Relaxed structures: PbGeCSi

Biaxial strain was applied to PbGeCSi in the (0001) plane. Positive strain is tensile. The atoms and the rest of the lattice relaxed, so that the only stress is the imposed one.

PbGeCSi (P3m1), -1.2% biaxial strain in the (0001) plane, relaxed in PBEsol (GPAW):
{"group": "P3m1", "cell": {"a": 3.773, "c": 12.585}, "sites": [["C", "1a", 0, 0, 0.2692], ["C", "1c", "2/3", "1/3", 0.5121], ["Ge", "1b", "1/3", "2/3", 0.733], ["Ge", "1c", "2/3", "1/3", 0.9932], ["Pb", "1a", 0, 0, 0.4504], ["Pb", "1c", "2/3", "1/3", 0.209], ["Si", "1b", "1/3", "2/3", 0.924], ["Si", "1c", "2/3", "1/3", 0.6611]]}

PbGeCSi (P3m1), -2.4% biaxial strain in the (0001) plane, relaxed in PBEsol (GPAW):
{"group": "P3m1", "cell": {"a": 3.727, "c": 12.644}, "sites": [["C", "1a", 0, 0, 0.2699], ["C", "1c", "2/3", "1/3", 0.5124], ["Ge", "1b", "1/3", "2/3", 0.7336], ["Ge", "1c", "2/3", "1/3", 0.9941], ["Pb", "1a", 0, 0, 0.4498], ["Pb", "1c", "2/3", "1/3", 0.2085], ["Si", "1b", "1/3", "2/3", 0.9233], ["Si", "1c", "2/3", "1/3", 0.6605]]}

PbGeCSi (P3m1), -3.6% biaxial strain in the (0001) plane, relaxed in PBEsol (GPAW):
{"group": "P3m1", "cell": {"a": 3.681, "c": 12.727}, "sites": [["C", "1a", 0, 0, 0.2707], ["C", "1c", "2/3", "1/3", 0.513], ["Ge", "1b", "1/3", "2/3", 0.7345], ["Ge", "1c", "2/3", "1/3", 0.9948], ["Pb", "1a", 0, 0, 0.4491], ["Pb", "1c", "2/3", "1/3", 0.2078], ["Si", "1b", "1/3", "2/3", 0.9224], ["Si", "1c", "2/3", "1/3", 0.6598]]}

PbGeCSi (P3m1), -3.6% biaxial strain in the (0001) plane, other dimensions held, relaxed in PBEsol (GPAW):
{"group": "P3m1", "cell": {"a": 3.681, "c": 12.52}, "sites": [["C", "1a", 0, 0, 0.2697], ["C", "1c", "2/3", "1/3", 0.5118], ["Ge", "1b", "1/3", "2/3", 0.7343], ["Ge", "1c", "2/3", "1/3", 0.995], ["Pb", "1a", 0, 0, 0.4494], ["Pb", "1c", "2/3", "1/3", 0.208], ["Si", "1b", "1/3", "2/3", 0.9234], ["Si", "1c", "2/3", "1/3", 0.6604]]}
